Relaxed structures: CsAlBiH

In CsAlBiH, a fraction x of the Cs atoms was replaced by K. Every composition used one cell of 12 atoms with 3 of these sites, and the atoms and the lattice relaxed.

CsAlBiH (P3m1), relaxed in WC (GPAW):
{"group": "P3m1", "cell": {"a": 4.545, "c": 6.564}, "sites": [["Al", "1b", "1/3", "2/3", 0.5848], ["Bi", "1c", "2/3", "1/3", 0.4443], ["Cs", "1a", 0, 0, 0.9981], ["H", "1b", "1/3", "2/3", 0.8374]]}

CsAlBiH (P3m1), relaxed in r2SCAN+D3(BJ) (our DFT code):
{"group": "P3m1", "cell": {"a": 4.553, "c": 6.636}, "sites": [["Al", "1b", "1/3", "2/3", 0.4157], ["Bi", "1c", "2/3", "1/3", 0.5533], ["Cs", "1a", 0, 0, 0.9981], ["H", "1b", "1/3", "2/3", 0.1684]]}

CsAlBiH (P3m1), relaxed in r2SCANh (our DFT code):
{"group": "P3m1", "cell": {"a": 4.563, "c": 6.712}, "sites": [["Al", "1b", "1/3", "2/3", 0.4158], ["Bi", "1c", "2/3", "1/3", 0.551], ["Cs", "1a", 0, 0, 0.9975], ["H", "1b", "1/3", "2/3", 0.1711]]}

Cs2KAl3Bi3H3 (R3), relaxed in PBEsol (our DFT code):
{"group": "R3", "cell": {"a": 7.823, "c": 19.181}, "sites": [["Al", "9b", 0.011, 0.3414, 0.5285], ["Bi", "9b", 0.0038, 0.6601, 0.8125], ["Cs", "3a", 0, 0, 0.3288], ["Cs", "3a", 0, 0, 0.6669], ["H", "9b", 0.0226, 0.3521, 0.6152], ["K", "3a", 0, 0, 0.0002]]}

Cs2KAl3Bi3H3 (R3), relaxed in r2SCAN (our DFT code):
{"group": "R3", "cell": {"a": 7.873, "c": 19.579}, "sites": [["Al", "9b", 0.0108, 0.3414, 0.5283], ["Bi", "9b", 0.0038, 0.6605, 0.8139], ["Cs", "3a", 0, 0, 0.3306], ["Cs", "3a", 0, 0, 0.6682], ["H", "9b", 0.0235, 0.3528, 0.6125], ["K", "3a", 0, 0, 0.0016]]}

Cs2KAl3Bi3H3 (R3), relaxed in WC (GPAW):
{"group": "R3", "cell": {"a": 7.82, "c": 19.199}, "sites": [["Al", "9b", 0.0028, 0.3254, 0.1382], ["Bi", "9b", 0.0101, 0.6731, 0.5207], ["Cs", "3a", 0, 0, 0.3329], ["Cs", "3a", 0, 0, 0.6708], ["H", "9b", 0.0038, 0.3147, 0.0517], ["K", "3a", 0, 0, 0.9996]]}

Cs2KAl3Bi3H3 (R3), relaxed in r2SCAN+D3(BJ) (our DFT code):
{"group": "R3", "cell": {"a": 7.834, "c": 19.301}, "sites": [["Al", "9b", 0.0029, 0.3249, 0.1384], ["Bi", "9b", 0.0105, 0.6731, 0.5201], ["Cs", "3a", 0, 0, 0.3321], ["Cs", "3a", 0, 0, 0.6698], ["H", "9b", 0.0041, 0.3132, 0.0532], ["K", "3a", 0, 0, 0.9983]]}

Cs2KAl3Bi3H3 (R3), relaxed in TM (VASP):
{"group": "R3", "cell": {"a": 7.824, "c": 19.027}, "sites": [["Al", "9b", 0.0141, 0.3438, 0.5289], ["Bi", "9b", 0.0045, 0.6584, 0.8127], ["Cs", "3a", 0, 0, 0.3277], ["Cs", "3a", 0, 0, 0.6665], ["H", "9b", 0.0271, 0.3563, 0.6152], ["K", "3a", 0, 0, 0]]}

Cs2KAl3Bi3H3 (R3), relaxed in r2SCANh (our DFT code):
{"group": "R3", "cell": {"a": 7.851, "c": 19.563}, "sites": [["Al", "9b", 0.0106, 0.3413, 0.5282], ["Bi", "9b", 0.0037, 0.6606, 0.8141], ["Cs", "3a", 0, 0, 0.3307], ["Cs", "3a", 0, 0, 0.6682], ["H", "9b", 0.0233, 0.3527, 0.6123], ["K", "3a", 0, 0, 0.0019]]}

Cs2KAl3Bi3H3 (R3), relaxed in LDA (CP2K):
{"group": "R3", "cell": {"a": 7.735, "c": 18.682}, "sites": [["Al", "9b", 0.0123, 0.3425, 0.5282], ["Bi", "9b", 0.0042, 0.6596, 0.812], ["Cs", "3a", 0, 0, 0.329], ["Cs", "3a", 0, 0, 0.6672], ["H", "9b", 0.0273, 0.3566, 0.6155], ["K", "3a", 0, 0, 0.0011]]}

CsK2Al3Bi3H3 (R3), relaxed in PBEsol (our DFT code):
{"group": "R3", "cell": {"a": 7.776, "c": 18.627}, "sites": [["Al", "9b", 0.0039, 0.344, 0.1953], ["Bi", "9b", 0.0105, 0.6713, 0.8103], ["Cs", "3a", 0, 0, 0.3306], ["H", "9b", 0.0056, 0.3546, 0.2848], ["K", "3a", 0, 0, 0.6674], ["K", "3a", 0, 0, 0.9953]]}

CsK2Al3Bi3H3 (R3), relaxed in r2SCAN (our DFT code):
{"group": "R3", "cell": {"a": 7.823, "c": 18.937}, "sites": [["Al", "9b", 0.0037, 0.3439, 0.1952], ["Bi", "9b", 0.0101, 0.6713, 0.8115], ["Cs", "3a", 0, 0, 0.332], ["H", "9b", 0.0058, 0.3553, 0.2824], ["K", "3a", 0, 0, 0.6686], ["K", "3a", 0, 0, 0.9967]]}

CsK2Al3Bi3H3 (R3), relaxed in WC (GPAW):
{"group": "R3", "cell": {"a": 7.774, "c": 18.652}, "sites": [["Al", "9b", 0.0038, 0.3438, 0.1953], ["Bi", "9b", 0.0102, 0.6712, 0.8104], ["Cs", "3a", 0, 0, 0.3308], ["H", "9b", 0.0055, 0.3544, 0.2845], ["K", "3a", 0, 0, 0.6676], ["K", "3a", 0, 0, 0.9957]]}

KAlBiH (P3m1), relaxed in HSE06 (our DFT code):
{"group": "P3m1", "cell": {"a": 4.474, "c": 6.155}, "sites": [["Al", "1b", "1/3", "2/3", 0.5863], ["Bi", "1c", "2/3", "1/3", 0.4289], ["H", "1b", "1/3", "2/3", 0.8555], ["K", "1a", 0, 0, 0.9939]]}

KAlBiH (P3m1), relaxed in WC (GPAW):
{"group": "P3m1", "cell": {"a": 4.46, "c": 6.009}, "sites": [["Al", "1b", "1/3", "2/3", 0.5864], ["Bi", "1c", "2/3", "1/3", 0.4239], ["H", "1b", "1/3", "2/3", 0.8639], ["K", "1a", 0, 0, 0.9904]]}

KAlBiH (P3m1), relaxed in TM (VASP):
{"group": "P3m1", "cell": {"a": 4.461, "c": 5.864}, "sites": [["Al", "1b", "1/3", "2/3", 0.5885], ["Bi", "1c", "2/3", "1/3", 0.4216], ["H", "1b", "1/3", "2/3", 0.8699], ["K", "1a", 0, 0, 0.9846]]}

KAlBiH (P3m1), relaxed in r2SCANh (our DFT code):
{"group": "P3m1", "cell": {"a": 4.474, "c": 6.066}, "sites": [["Al", "1b", "1/3", "2/3", 0.5858], ["Bi", "1c", "2/3", "1/3", 0.4274], ["H", "1b", "1/3", "2/3", 0.8578], ["K", "1a", 0, 0, 0.9936]]}

KAlBiH (P3m1), relaxed in LDA (CP2K):
{"group": "P3m1", "cell": {"a": 4.404, "c": 5.778}, "sites": [["Al", "1b", "1/3", "2/3", 0.5866], ["Bi", "1c", "2/3", "1/3", 0.4197], ["H", "1b", "1/3", "2/3", 0.8709], ["K", "1a", 0, 0, 0.9875]]}
